Relaxed structures: Cu2Ga2Se3Te

In Cu2Ga2Se3Te, one Ga atom in 8 was replaced by Al or Zn. All runs used one cell of 32 atoms, in which the atoms and the lattice relaxed.

Cu2Ga2Se3Te (C2), relaxed in r2SCAN:
{"group": "C2", "cell": {"a": 12.64, "b": 5.711, "c": 5.727, "beta": 116.45}, "sites": [["Cu", "4c", 0.1316, 0.9996, 0.8688], ["Ga", "4c", 0.1282, 0.523, 0.3879], ["Se", "2b", 0, 0.7695, 0.5], ["Se", "4c", 0.2498, 0.2638, 0.7511], ["Te", "2a", 0, 0.2505, 0]]}

Cu2Ga2Se3Te (C2), relaxed in PBEsol:
{"group": "C2", "cell": {"a": 12.589, "b": 5.674, "c": 5.684, "beta": 116.41}, "sites": [["Cu", "4c", 0.1318, 0.9991, 0.8687], ["Ga", "4c", 0.1282, 0.5234, 0.388], ["Se", "2b", 0, 0.7739, 0.5], ["Se", "4c", 0.2497, 0.2636, 0.7556], ["Te", "2a", 0, 0.2469, 0]]}

Al substituting for Ga in Cu2Ga2Se3Te (C2), 1 in 8, relaxed in r2SCAN:
32
Lattice="-2.5553 5.7119 5.1249 -2.5572 -5.7113 5.1232 12.6333 0.0021 0.0159" pbc="T T T"
Cu 10.627 0 0.689
Se 2.525 -1.35 1.275
Al 6.953 0.143 2.017
Se -1.278 -1.315 2.563
Se 5.051 1.521 2.566
Ga 9.452 -2.725 3.147
Ga 3.131 0.128 3.14
Ga 9.451 2.994 3.156
Se 7.548 -1.342 3.843
Se 1.233 -4.207 3.852
Se 1.24 1.508 3.852
Cu 5.745 -2.856 4.454
Cu -0.553 -0.002 4.455
Cu 5.764 2.851 4.459
Te 10.07 -4.279 5.14
Te 3.758 -1.423 5.134
Te -2.552 1.43 5.125
Te 3.774 4.302 5.144
Cu 1.763 -2.859 5.798
Cu 8.079 0.004 5.806
Cu 1.769 2.858 5.8
Se 6.263 -4.203 6.424
Se -0.029 -1.35 6.405
Se 6.285 1.508 6.41
Ga -1.928 -2.725 7.112
Ga 4.387 0.135 7.123
Ga -1.927 2.987 7.115
Se 8.798 -1.314 7.697
Se 2.481 1.541 7.691
Ga 0.578 0.129 8.269
Se 4.994 -1.345 8.987
Cu -3.12 -0.001 9.575

Al substituting for Ga in Cu2Ga2Se3Te (C2), 1 in 8, relaxed in PBEsol:
32
Lattice="-2.5379 5.6751 5.0842 -2.5399 -5.6749 5.0831 12.5815 0.0022 0.0326" pbc="T T T"
Cu 10.579 -0.001 0.701
Se 2.53 -1.343 1.246
Al 6.928 0.145 2.013
Se -1.269 -1.282 2.543
Se 5.03 1.537 2.554
Ga 9.419 -2.706 3.137
Ga 3.121 0.128 3.122
Ga 9.417 2.979 3.147
Se 1.221 -4.181 3.849
Se 1.226 1.497 3.849
Se 7.51 -1.338 3.85
Cu 5.73 -2.842 4.43
Cu -0.543 -0.005 4.421
Cu 5.749 2.827 4.432
Te 10.035 -4.273 5.117
Te 3.749 -1.434 5.102
Te -2.535 1.401 5.084
Te 3.767 4.254 5.111
Cu 1.761 -2.844 5.76
Cu 8.051 0 5.773
Cu 1.769 2.837 5.76
Se -0.008 -1.343 6.336
Se 6.281 1.496 6.349
Se 6.26 -4.174 6.363
Ga -1.911 -2.706 7.058
Ga 4.379 0.135 7.078
Ga -1.909 2.97 7.061
Se 2.481 1.556 7.638
Se 8.773 -1.28 7.652
Ga 0.587 0.13 8.21
Se 4.972 -1.337 8.953
Cu -3.092 -0.004 9.502

Al substituting for Ga in Cu2Ga2Se3Te (C2), 1 in 8, relaxed in HSE06:
32
Lattice="-2.5676 5.744 5.1683 -2.5692 -5.7434 5.1668 12.6502 0.0019 -0.0055" pbc="T T T"
Cu 10.641 0.001 0.678
Se 2.512 -1.354 1.307
Al 6.959 0.14 2.017
Se -1.284 -1.348 2.584
Se 5.053 1.505 2.578
Ga 9.457 -2.742 3.156
Ga 3.13 0.125 3.161
Ga 9.456 3.006 3.164
Se 7.566 -1.345 3.834
Se 1.244 -4.225 3.854
Se 1.249 1.52 3.853
Cu 5.747 -2.873 4.478
Cu -0.565 -0.002 4.487
Cu 5.76 2.868 4.48
Te 10.076 -4.279 5.161
Te 3.755 -1.408 5.167
Te -2.566 1.462 5.168
Te 3.769 4.349 5.177
Cu 1.757 -2.875 5.846
Cu 8.08 0 5.839
Cu 1.764 2.873 5.843
Se 6.248 -4.223 6.486
Se -0.055 -1.353 6.479
Se 6.268 1.521 6.474
Ga -1.942 -2.744 7.168
Ga 4.382 0.131 7.168
Ga -1.941 3 7.171
Se 8.796 -1.347 7.742
Se 2.471 1.524 7.746
Ga 0.564 0.126 8.334
Se 5 -1.348 9.021
Cu -3.14 0 9.652

Zn substituting for Ga in Cu2Ga2Se3Te (C2), 1 in 8, relaxed in r2SCAN:
32
Lattice="-2.5457 5.6796 5.0992 -2.5495 -5.6936 5.1129 12.684 0.0042 0.0624" pbc="T T T"
Cu 10.686 0.017 0.723
Se 2.554 -1.35 1.296
Zn 6.999 0.148 2.052
Se 11.396 -1.316 2.606
Se 5.048 1.541 2.563
Ga 9.497 2.962 3.132
Ga 9.464 -2.705 3.204
Ga 3.172 0.159 3.152
Se 1.269 -4.189 3.858
Se 7.595 -1.35 3.903
Se 1.231 1.487 3.852
Cu -0.575 -0.007 4.426
Cu 5.818 -2.853 4.486
Cu 5.764 2.829 4.451
Te -2.525 -4.286 5.105
Te 3.796 -1.432 5.13
Te 10.115 1.427 5.158
Te 3.798 4.275 5.158
Cu 1.779 -2.842 5.814
Cu 8.135 -0.027 5.84
Cu 1.809 2.836 5.78
Se 6.344 -4.187 6.416
Se -0.023 -1.337 6.37
Se 6.334 1.494 6.414
Ga -1.909 -2.724 7.097
Ga 4.431 0.119 7.126
Ga -1.906 2.962 7.091
Se -3.809 -1.312 7.681
Se 2.521 1.528 7.688
Ga 0.627 0.087 8.271
Se 5.042 -1.358 8.994
Cu -3.061 -0.016 9.566

Zn substituting for Ga in Cu2Ga2Se3Te (C2), 1 in 8, relaxed in PBEsol:
32
Lattice="-2.5262 5.6396 5.0569 -2.5308 -5.6552 5.0721 12.6274 0.0051 0.0811" pbc="T T T"
Cu 10.637 0.013 0.731
Se 2.559 -1.342 1.268
Zn 6.97 0.149 2.049
Se 5.04 1.55 2.55
Se 11.349 -1.282 2.602
Ga 3.166 0.159 3.132
Ga 9.456 2.941 3.122
Ga 9.424 -2.681 3.194
Se 1.222 1.475 3.847
Se 1.257 -4.161 3.856
Se 7.548 -1.334 3.902
Cu -0.563 -0.009 4.392
Cu 5.751 2.808 4.429
Cu 5.799 -2.837 4.459
Te -2.509 -4.274 5.062
Te 3.787 -1.443 5.098
Te 10.076 1.397 5.136
Te 3.793 4.23 5.134
Cu 1.81 2.81 5.741
Cu 1.778 -2.824 5.775
Cu 8.104 -0.029 5.814
Se 0 -1.329 6.302
Se 6.326 -4.168 6.357
Se 6.327 1.484 6.352
Ga -1.889 -2.704 7.042
Ga -1.885 2.943 7.036
Ga 4.423 0.119 7.08
Se -3.783 -1.282 7.619
Se 2.521 1.541 7.635
Ga 0.638 0.086 8.213
Se 5.019 -1.352 8.958
Cu -3.031 -0.02 9.49

Zn substituting for Ga in Cu2Ga2Se3Te (C2), 1 in 8, relaxed in HSE06:
32
Lattice="-2.5613 5.7165 5.1467 -2.5644 -5.7385 5.1697 12.6719 0.0034 0.0192" pbc="T T T"
Cu 10.676 0.016 0.692
Se 2.529 -1.357 1.325
Zn 6.992 0.145 2.051
Se 11.376 -1.354 2.589
Se 5.022 1.533 2.565
Ga 9.481 2.98 3.125
Ga 9.447 -2.736 3.205
Ga 3.157 0.155 3.173
Se 1.268 -4.216 3.863
Se 7.593 -1.368 3.896
Se 1.224 1.499 3.857
Cu 5.803 -2.876 4.508
Cu -0.593 -0.01 4.462
Cu 5.74 2.848 4.462
Te -2.536 -4.3 5.162
Te 3.772 -1.424 5.161
Te 10.086 1.456 5.163
Te 3.77 4.318 5.176
Cu 1.786 2.85 5.823
Cu 1.755 -2.864 5.86
Cu 8.109 -0.033 5.863
Se -0.063 -1.348 6.447
Se 6.313 -4.211 6.47
Se 6.291 1.503 6.469
Ga -1.931 -2.753 7.167
Ga 4.403 0.111 7.171
Ga -1.929 2.973 7.154
Se 2.49 1.508 7.743
Se -3.829 -1.348 7.761
Ga 0.598 0.076 8.339
Se 5.021 -1.371 9.028
Cu -3.085 -0.025 9.658
